Relaxed structures: GeSi13

One point defect at a time was put into GeSi13: Ge-on-Si antisite (site 7 of 13); Si vacancy (site 9 of 13); Si vacancy (site 10 of 13). The perfect cell has 42 atoms. Its lattice was held, and the atoms relaxed.

A neutral Ge-on-Si antisite (site 7 of 13) in GeSi13 (R3m), 42-atom cell, relaxed in PBE (VASP):
42
Lattice="0 6.7199 0 5.8196 3.3599 0 -1.9399 -1.12 -22.1661" pbc="T T T"
Si 0 0 -21.344
Si 1.94 3.361 -21.346
Si 3.88 6.72 -21.346
Si 1.94 1.12 -20.566
Si 0 4.48 -20.562
Si 3.88 4.48 -20.562
Si 1.94 1.12 -18.201
Si 0 4.48 -18.196
Si 3.88 4.48 -18.196
Si 0.002 2.239 -17.416
Si 3.878 2.239 -17.416
Si 1.94 5.602 -17.416
Si 0.003 2.239 -15.05
Si 3.878 2.239 -15.05
Si 1.94 5.603 -15.05
Si -0.004 -0.002 -14.268
Si 1.94 3.365 -14.268
Si 3.884 6.717 -14.268
Si -0.031 -0.018 -11.905
Si 1.94 3.396 -11.905
Si 3.911 6.702 -11.905
Ge 1.94 1.12 -11.104
Si 0 4.48 -11.105
Si 3.88 4.48 -11.105
Si 1.94 1.12 -8.693
Si 0 4.48 -8.734
Si 3.88 4.48 -8.734
Si -0.004 2.242 -7.94
Si 3.884 2.242 -7.941
Si 1.94 5.595 -7.94
Si -0.004 2.242 -5.581
Si 3.883 2.242 -5.581
Si 1.94 5.596 -5.581
Ge 0.001 0.001 -4.744
Ge 1.94 3.357 -4.744
Ge 3.877 6.721 -4.744
Si 0.001 0 -2.324
Si 1.94 3.359 -2.323
Si 3.879 6.721 -2.323
Si 1.94 1.12 -1.544
Si 0 4.48 -1.547
Si 3.88 4.48 -1.547

A neutral Si vacancy (site 9 of 13) in GeSi13 (R3m), 42-atom cell, spin-polarized, relaxed in PBE (VASP):
41
Lattice="0 6.7199 0 5.8196 3.3599 0 -1.9399 -1.12 -22.1661" pbc="T T T"
Si 1.94 3.273 -21.295
Si -0.008 6.611 -21.272
Si 3.866 6.635 -21.3
Si -0.007 4.344 -20.468
Si 3.882 4.393 -20.489
Si 1.924 7.751 -20.489
Si -0.007 4.235 -18.063
Si 3.893 4.311 -18.097
Si 1.913 7.67 -18.097
Si 1.917 5.423 -17.349
Si 3.888 8.783 -17.349
Si -0.007 1.972 -17.123
Si 1.776 5.462 -15.006
Si 4.031 8.822 -15.006
Si -0.006 1.879 -14.609
Si 2.017 3.229 -14.242
Si 3.79 6.589 -14.243
Si -0.005 0.394 -12.275
Si 1.968 3.579 -11.918
Si 3.84 6.939 -11.919
Si -0.006 4.799 -11.36
Si 1.893 1.341 -11.165
Si 3.917 4.701 -11.166
Si -0.006 4.677 -8.911
Si 1.914 1.259 -8.79
Si 3.895 4.619 -8.791
Si -0.005 2.421 -8.034
Si 3.877 2.37 -8.022
Si 1.931 5.729 -8.022
Si -0.006 2.334 -5.642
Si 3.874 2.305 -5.635
Si 1.932 5.662 -5.635
Ge -0.006 0.071 -4.79
Ge 1.937 3.418 -4.76
Ge 3.868 6.78 -4.769
Si 1.935 3.342 -2.309
Si -0.006 6.711 -2.334
Si 3.87 6.706 -2.322
Si -0.011 4.462 -1.528
Si 3.878 4.459 -1.522
Si 1.932 7.808 -1.508

A neutral Si vacancy (site 10 of 13) in GeSi13 (R3m), 42-atom cell, spin-polarized, relaxed in PBE (VASP):
41
Lattice="0 6.7199 0 5.8196 3.3599 0 -1.9399 -1.12 -22.1661" pbc="T T T"
Si 0.038 6.502 -21.281
Si 3.833 6.501 -21.28
Si 1.936 3.043 -21.087
Si -0.038 4.263 -20.528
Si 3.909 4.263 -20.527
Si 1.936 7.448 -20.172
Si -0.087 4.613 -18.205
Si 3.959 4.613 -18.203
Si 1.936 5.962 -17.838
Si 0.153 2.38 -17.441
Si 3.718 2.379 -17.442
Si 1.938 5.87 -15.324
Si 0.013 2.419 -15.098
Si 3.863 2.419 -15.098
Si 0.018 0.172 -14.35
Si 1.938 3.607 -14.384
Si 3.857 6.891 -14.35
Si 0.006 0.091 -11.958
Si 1.937 3.498 -11.979
Si 3.868 6.809 -11.958
Si 1.938 1.231 -11.175
Si -0.01 4.569 -11.151
Si 3.883 4.568 -11.147
Si 1.938 1.156 -8.774
Si -0.008 4.505 -8.76
Si 3.88 4.502 -8.754
Si 0 2.258 -7.956
Si 1.935 5.622 -7.969
Si 3.876 2.253 -7.944
Si 0.001 2.19 -5.571
Si 1.933 5.553 -5.58
Si 3.875 8.9 -5.553
Ge 1.938 3.309 -4.707
Ge 3.876 6.639 -4.699
Ge -0.005 6.666 -4.707
Si 1.939 3.235 -2.256
Si -0.007 6.593 -2.255
Si 3.875 6.543 -2.243
Si -0.025 4.344 -1.491
Si 1.956 7.705 -1.492
Si 3.876 4.287 -1.372
